Crystal record: Sn2N (I41/amd)

The starting structure is that of Ti2N (I4_1/amd), with Ti replaced by Sn.

PBEsol: plane-wave DFT (VASP), gave the structure
MACE-MPA-0: machine-learned potential, relaxed for itself

Computing times, on virtual CPUs of a shared server
Method | k-points | One run
PBEsol (VASP) | 10×10×10 | 4.8 min on 1 CPU
MACE-MPA-0 | n/a | under 1 s on 1 CPU
One run is the wall time to compute the 6-atom cell from scratch, at fixed geometry with those k-points, plus any analysis of its bands, orbitals and charges, which differs between methods.

A machine-learned potential finds that this structure, once disturbed, distorts and gains at least 165 meV per atom. The density of states is a broadened average over interpolated bands, and can be 20% or more from the value at the Fermi level itself.

Method | Formation energy (eV/atom) | Volume per atom (Å³) | Density of states at E_F (states/eV per atom) | Highest phonon at Γ (cm⁻¹)
PBEsol | 0.346 | 18.02 | 0.42 | n/a
MACE-MPA-0 | 0.432 | 19.32 | n/a | 414

It has no band gap in PBEsol, and the states at the Fermi level are mainly Sn p, N p and Sn s.

At 0 K, local-orbital PBE+D3(BJ) in the program CP2K finds it unstable, with imaginary vibration at the zone centre (down to 182i cm⁻¹). In PBEsol it is unstable against its elements.

The crystal is tetragonal (I41/amd). Its primitive cell in POSCAR format:
Sn2N
1.0
-2.5217 2.5217 4.2505
2.5217 -2.5217 4.2505
2.5217 2.5217 -4.2505
N Sn
2 4
Direct
0.75 0.25 0.5
0 0 0
0.0182 0.5182 0.5
0.2682 0.2682 0
0.4818 0.9818 0.5
0.7318 0.7318 0